Relaxed structures: CrPtNi3

Films of CrPtNi3 with (010) faces were cut to different thicknesses. Each has the bulk's composition, and bare surfaces. Indices refer to the conventional cell of the ordered crystal (C2/m). The in-plane lattice was held at the bulk's, and all atoms relaxed.

The (010) surface of CrPtNi3 (C2/m), 3.6 Å film, relaxed in r2SCAN:
20
Lattice="12.937 0.0016 0 -0.9743 4.9558 0 0 0 14.7989" pbc="T T F"
Ni 11.035 2.199 6.31
Ni 0.928 2.759 6.31
Pt 1.289 0.257 6.377
Pt 10.673 4.7 6.377
Ni 3.796 0.715 6.691
Ni 8.61 1.661 6.651
Ni 3.353 3.297 6.651
Ni 8.166 4.242 6.691
Cr 6.291 0.885 6.781
Cr 5.672 4.072 6.781
Cr -0.309 1.593 8.018
Cr 12.272 3.364 8.018
Ni 10.309 0.82 8.148
Ni 2.185 1.764 8.108
Ni 9.778 3.194 8.108
Ni 1.654 4.138 8.148
Pt 4.692 2.222 8.422
Pt 7.271 2.736 8.422
Ni 7.883 0.282 8.489
Ni 4.079 4.676 8.489

The (010) surface of CrPtNi3 (C2/m), 3.6 Å film, relaxed in PBEsol:
20
Lattice="12.9008 0 0 -0.9723 4.9417 0 0 0 14.7989" pbc="T T F"
Ni 11.037 2.198 6.335
Ni 0.891 2.743 6.335
Pt 1.283 0.255 6.398
Pt 10.645 4.687 6.398
Ni 8.597 1.658 6.642
Ni 3.332 3.283 6.642
Ni 3.784 0.71 6.686
Ni 8.144 4.232 6.686
Cr 6.271 0.901 6.763
Cr 5.657 4.041 6.763
Cr -0.307 1.57 8.036
Cr 12.235 3.372 8.036
Ni 2.18 1.761 8.113
Ni 9.748 3.181 8.113
Ni 10.268 0.813 8.157
Ni 1.66 4.129 8.157
Pt 4.681 2.216 8.401
Pt 7.247 2.725 8.401
Ni 7.828 0.272 8.464
Ni 4.101 4.669 8.464

The (010) surface of CrPtNi3 (C2/m), 5.4 Å film, relaxed in r2SCAN:
30
Lattice="12.937 0.0016 0 -0.9743 4.9558 0 0 0 16.5978" pbc="T T F"
Pt 1.291 0.26 6.531
Cr 6.317 0.871 6.49
Cr 5.646 4.087 6.49
Pt 10.672 4.697 6.531
Ni 3.782 0.704 6.569
Ni 8.757 1.7 6.572
Ni 11.227 2.24 6.601
Ni 0.736 2.717 6.601
Ni 3.206 3.257 6.572
Ni 8.18 4.254 6.569
Ni 7.814 0.27 8.299
Ni 10.21 0.795 8.299
Cr 12.648 1.347 8.299
Ni 2.258 1.773 8.299
Pt 4.713 2.23 8.299
Pt 7.249 2.727 8.299
Ni 9.704 3.184 8.299
Cr -0.685 3.611 8.299
Ni 1.753 4.162 8.299
Ni 4.148 4.688 8.299
Ni 3.782 0.704 10.029
Ni 8.757 1.7 10.026
Ni 11.227 2.24 9.997
Ni 0.736 2.717 9.997
Ni 3.206 3.257 10.026
Ni 8.18 4.254 10.029
Pt 1.291 0.26 10.067
Cr 6.317 0.871 10.108
Cr 5.646 4.087 10.108
Pt 10.672 4.697 10.067

The (010) surface of CrPtNi3 (C2/m), 5.4 Å film, relaxed in PBEsol:
30
Lattice="12.9008 0 0 -0.9723 4.9417 0 0 0 16.5978" pbc="T T F"
Pt 1.284 0.256 6.536
Cr 6.295 0.883 6.515
Cr 5.634 4.059 6.515
Pt 10.644 4.685 6.536
Ni 3.767 0.705 6.571
Ni 8.728 1.696 6.573
Ni 11.191 2.233 6.614
Ni 0.738 2.709 6.614
Ni 3.2 3.246 6.573
Ni 8.162 4.237 6.571
Ni 7.798 0.268 8.299
Ni 10.181 0.788 8.299
Cr 12.619 1.327 8.299
Ni 2.252 1.764 8.299
Pt 4.699 2.224 8.299
Pt 7.23 2.718 8.299
Ni 9.677 3.178 8.299
Cr -0.691 3.615 8.299
Ni 1.748 4.154 8.299
Ni 4.13 4.674 8.299
Ni 3.767 0.705 10.026
Ni 8.728 1.696 10.025
Ni 11.191 2.233 9.984
Ni 0.738 2.709 9.984
Ni 3.2 3.246 10.025
Ni 8.162 4.237 10.026
Pt 1.284 0.256 10.062
Cr 6.295 0.883 10.083
Cr 5.634 4.059 10.083
Pt 10.644 4.685 10.062

The (010) surface of CrPtNi3 (C2/m), 7.2 Å film, relaxed in r2SCAN:
40
Lattice="12.937 0.0016 0 -0.9743 4.9558 0 0 0 18.3967" pbc="T T F"
Pt 1.304 0.259 6.496
Cr 6.308 0.877 6.541
Cr 5.655 4.08 6.541
Pt 10.658 4.699 6.496
Ni 3.82 0.694 6.589
Ni 8.684 1.669 6.576
Ni 11.185 2.23 6.557
Ni 0.777 2.728 6.557
Ni 3.279 3.289 6.576
Ni 8.143 4.264 6.589
Cr 12.643 1.353 8.215
Ni 2.274 1.776 8.232
Ni 9.689 3.182 8.232
Cr -0.681 3.604 8.215
Ni 10.163 0.779 8.266
Pt 4.712 2.227 8.335
Pt 7.251 2.731 8.335
Ni 1.8 4.179 8.266
Ni 7.739 0.249 8.435
Ni 4.224 4.709 8.435
Ni 11.18 2.232 9.962
Ni 0.783 2.726 9.962
Pt 1.269 0.252 10.061
Ni 8.755 1.701 10.131
Ni 3.207 3.256 10.131
Pt 10.693 4.706 10.061
Ni 3.708 0.703 10.165
Cr 6.275 1.127 10.182
Cr 5.688 3.831 10.182
Ni 8.255 4.254 10.165
Ni 7.733 0.251 11.84
Ni 10.235 0.812 11.821
Ni 2.162 1.785 11.808
Ni 9.801 3.172 11.808
Ni 1.728 4.146 11.821
Ni 4.23 4.707 11.84
Cr 12.611 1.603 11.856
Pt 4.677 2.22 11.9
Pt 7.286 2.737 11.9
Cr -0.648 3.354 11.856

The (010) surface of CrPtNi3 (C2/m), 7.2 Å film, relaxed in PBEsol:
40
Lattice="12.9008 0 0 -0.9723 4.9417 0 0 0 18.3967" pbc="T T F"
Pt 1.299 0.262 6.505
Pt 10.63 4.68 6.505
Ni 3.811 0.692 6.594
Cr 6.287 0.894 6.565
Ni 8.658 1.67 6.581
Ni 11.153 2.217 6.573
Ni 0.776 2.725 6.573
Ni 3.271 3.272 6.581
Cr 5.642 4.048 6.565
Ni 8.118 4.249 6.594
Cr 12.612 1.328 8.217
Ni 2.265 1.769 8.241
Ni 9.663 3.173 8.241
Cr -0.683 3.614 8.217
Ni 10.135 0.771 8.27
Pt 4.7 2.22 8.338
Pt 7.228 2.722 8.338
Ni 1.793 4.171 8.27
Ni 7.709 0.247 8.433
Ni 4.22 4.695 8.433
Ni 11.157 2.224 9.964
Ni 0.772 2.717 9.964
Pt 1.264 0.251 10.059
Ni 8.73 1.7 10.127
Ni 3.199 3.242 10.127
Pt 10.665 4.691 10.059
Ni 3.699 0.702 10.155
Cr 6.254 1.143 10.18
Cr 5.675 3.799 10.18
Ni 8.23 4.24 10.155
Ni 7.713 0.254 11.823
Ni 10.208 0.801 11.816
Cr 12.578 1.577 11.832
Ni 2.154 1.778 11.802
Ni 9.775 3.163 11.802
Cr -0.65 3.365 11.832
Ni 1.721 4.141 11.816
Ni 4.216 4.688 11.823
Pt 4.665 2.209 11.891
Pt 7.263 2.733 11.891
